IrSiP (Pmn21)

This crystal was derived from IrGeP (Pmn21) by replacing Ge by Si.

Structure relaxed by r2SCAN in the program VASP. Also run on that structure: the hybrid HSE06 (VASP). Relaxed separately: PBEsol (VASP) and the machine-learned potential PET-OMAD-S.

Computing times, on virtual CPUs of a shared Intel Xeon server
Method | k-points | One run
r2SCAN (VASP) | 8×4×4 | not given
r2SCAN (GPAW) | 8×4×4 | 1.9 min on 2 CPUs
PBEsol (VASP) | 8×4×4 | not given
mBEEF (VASP) | 8×4×4 | not given
mBJ (VASP) | 8×4×4 | not given
HSE06 (VASP) | 5×3×2 | not given
r2SCAN0 (VASP) | 5×3×3 | not given
PET-OMAD-S | n/a | under 1 s on 1 CPU
One run is the wall time to compute the 6-atom cell from scratch, at fixed geometry with those k-points, plus any analysis of its bands, orbitals and charges, which differs between methods. Semilocal runs correct the energies, forces and stresses of r2SCAN0 (VASP) for a coarse k-mesh, and a single run's time leaves them out.

Spin-orbit coupling is left out of the properties listed below, though the crystal holds Ir. The formation energy's elemental references include orthorhombic P.

The crystal is orthorhombic (Pmn21). Its primitive cell in extended XYZ format, in Å:
6
Lattice="2.8672 0 0 0 5.2882 0 0 0 6.0181" pbc="T T T"
P 0 0.463 3.78
P 1.434 4.826 0.771
Si 0 2.174 2.248
Si 1.434 3.114 5.257
Ir 0 1.277 0.027
Ir 1.434 4.011 3.036

Band gap (eV): r2SCAN gives 0.10, HSE06 gives 0.49, PBEsol gives 0.00
Formation energy (eV/atom): r2SCAN gives −0.641, PBEsol gives −0.649, PET-OMAD-S gives −0.657
Volume per atom (Å³): r2SCAN gives 15.21, PBEsol gives 14.99, PET-OMAD-S gives 14.90
Bulk modulus (GPa): r2SCAN gives 203, PBEsol gives 206, PET-OMAD-S gives 192
Shear modulus (GPa): r2SCAN gives 140, PBEsol gives 125, PET-OMAD-S gives 121
Debye temperature from elasticity (K): r2SCAN gives 520, PBEsol gives 492, PET-OMAD-S gives 484

At 0 K, PBEsol finds no imaginary vibration at the zone centre.